Crystal record: MoWIr4Cd2 (P4/mmm)

This crystal was built from WIr2Ga (P4/mmm) by making a 1 + 1 superlattice of W and Mo (110) planes, then replacing Ga by Cd.

Method
We optimised the atoms and lattice with plane-wave r2SCAN in VASP, keeping the symmetry. For comparison we relaxed it with the machine-learned potential PET-OMat-S.

Computing times, on virtual CPUs of a shared AMD EPYC server
Method | k-points | One run
r2SCAN (VASP) | 9×9×5 | not given
r2SCAN (GPAW) | 9×9×5 | 2.5 min on 8 CPUs
TM (VASP) | 9×9×5 | not given
PET-OMat-S | n/a | under 1 s on 1 CPU
One run is the wall time to compute the 8-atom cell from scratch, at fixed geometry with those k-points, plus any analysis of its bands, orbitals and charges, which differs between methods.

The density of states is a broadened average over interpolated bands, and can be 20% or more from the value at the Fermi level itself.

Structure
data_MoWIr4Cd2
_symmetry_space_group_name_H-M 'P4/mmm'
_symmetry_Int_Tables_number 123
_cell_length_a 4.038
_cell_length_b 4.038
_cell_length_c 7.751
_cell_angle_alpha 90
_cell_angle_beta 90
_cell_angle_gamma 90
loop_
_atom_site_label
_atom_site_fract_x
_atom_site_fract_y
_atom_site_fract_z
Cd1 0.5 0.5 0.5
Cd2 0 0 0.5
Mo1 0.5 0.5 0
W1 0 0 0
Ir1 0 0.5 0.2286

Stability
At 0 K, PET-OMat-S finds no imaginary vibration in a supercell of 32 atoms.

Properties
Method | Formation energy (eV/atom) | Volume per atom (Å³) | Bulk modulus (GPa) | Density of states at E_F (states/eV per atom)
r2SCAN | −0.171 | 15.80 | n/a | 0.50
PET-OMat-S | −0.141 | 16.09 | 205 | n/a

It has no band gap in r2SCAN.